Relaxed structures: Ge2Sb2Te5

The amount of Sn in Ge2Sb2Te5 was varied, by putting it in place of one Sb atom in cells of 36 and 18 atoms. In each cell the atoms and the lattice relaxed.

Sn substituting for Sb in Ge2Sb2Te5 (P-3m1), 12.5% Sn, relaxed in rVV10:
{"group": "P3m1", "cell": {"a": 8.656, "c": 17.437}, "sites": [["Ge", "1b", "1/3", "2/3", 0.0918], ["Ge", "1c", "2/3", "1/3", 0.8902], ["Ge", "3d", 0.1657, 0.3314, 0.898], ["Ge", "3d", 0.3337, 0.1668, 0.1031], ["Sb", "1a", 0, 0, 0.3131], ["Sb", "3d", 0.0033, 0.5017, 0.6774], ["Sb", "3d", 0.5, 0, 0.3213], ["Sn", "1a", 0, 0, 0.6804], ["Te", "1a", 0, 0, 0.0018], ["Te", "1b", "1/3", "2/3", 0.4205], ["Te", "1b", "1/3", "2/3", 0.8001], ["Te", "1c", "2/3", "1/3", 0.2024], ["Te", "1c", "2/3", "1/3", 0.5796], ["Te", "3d", 0.0014, 0.5007, 0.0028], ["Te", "3d", 0.1665, 0.333, 0.2024], ["Te", "3d", 0.1676, 0.3353, 0.5795], ["Te", "3d", 0.3315, 0.1658, 0.4197], ["Te", "3d", 0.3352, 0.1676, 0.8025]]}

Sn substituting for Sb in Ge2Sb2Te5 (P-3m1), 25% Sn, relaxed in rVV10:
18
Lattice="4.3328 0 0 -2.1664 3.7523 0 0 0 34.7625" pbc="T T T"
Ge 2.166 1.251 1.764
Te 0 2.502 3.457
Sb 0 0 5.56
Te 2.166 1.251 7.282
Te 0 2.502 10.05
Sn 0 0 11.722
Te 2.166 1.251 13.991
Ge 0 2.502 15.532
Te 0 0 17.502
Ge 2.166 1.251 19.103
Te 0 2.502 20.952
Sb 0 0 22.937
Te 2.166 1.251 24.71
Te 0 2.502 27.46
Sb 0 0 29.19
Te 2.166 1.251 31.288
Ge 0 2.502 32.986
Te 0 0 34.757
